Relaxed structures: MoN

In MoN, one Mo atom in 16 (site 1 of 2) was replaced by Ti, V or Sn. All runs used one cell of 32 atoms, in which the atoms and the lattice relaxed.

Ti substituting for Mo (site 1 of 2) in MoN (P63/mmc), 1 in 16, relaxed in PBEsol (Quantum ESPRESSO):
{"group": "P-6m2", "cell": {"a": 5.655, "c": 11.268}, "sites": [["Mo", "1b", 0, 0, 0.5], ["Mo", "2g", 0, 0, 0.2475], ["Mo", "3j", 0.5002, 0.0003, 0], ["Mo", "3k", 0.5002, 0.0003, 0.5], ["Mo", "6n", 0.0021, 0.5011, 0.2492], ["N", "2h", "1/3", "2/3", 0.3789], ["N", "2i", "2/3", "1/3", 0.1204], ["N", "6n", 0.1655, 0.3309, 0.1207], ["N", "6n", 0.3336, 0.1668, 0.3789], ["Ti", "1a", 0, 0, 0]]}

V substituting for Mo (site 1 of 2) in MoN (P63/mmc), 1 in 16, relaxed in PBEsol (Quantum ESPRESSO):
{"group": "P-6m2", "cell": {"a": 5.644, "c": 11.255}, "sites": [["Mo", "1b", 0, 0, 0.5], ["Mo", "2g", 0, 0, 0.2468], ["Mo", "3j", 0.5002, 0.0003, 0], ["Mo", "3k", 0.5003, 0.0006, 0.5], ["Mo", "6n", 0.0018, 0.5009, 0.249], ["N", "2h", "1/3", "2/3", 0.3787], ["N", "2i", "2/3", "1/3", 0.1204], ["N", "6n", 0.164, 0.328, 0.1187], ["N", "6n", 0.3334, 0.1667, 0.3785], ["V", "1a", 0, 0, 0]]}

Sn substituting for Mo (site 1 of 2) in MoN (P63/mmc), 1 in 16, relaxed in PBEsol (Quantum ESPRESSO):
{"group": "P-6m2", "cell": {"a": 5.694, "c": 11.352}, "sites": [["Mo", "1b", 0, 0, 0.5], ["Mo", "2g", 0, 0, 0.2529], ["Mo", "3j", 0.5009, 0.0019, 0], ["Mo", "3k", 0.002, 0.501, 0.5], ["Mo", "6n", 0.5053, 0.0106, 0.2511], ["N", "2h", "1/3", "2/3", 0.3772], ["N", "2i", "2/3", "1/3", 0.1184], ["N", "6n", 0.1702, 0.3405, 0.1314], ["N", "6n", 0.3345, 0.1673, 0.3816], ["Sn", "1a", 0, 0, 0]]}
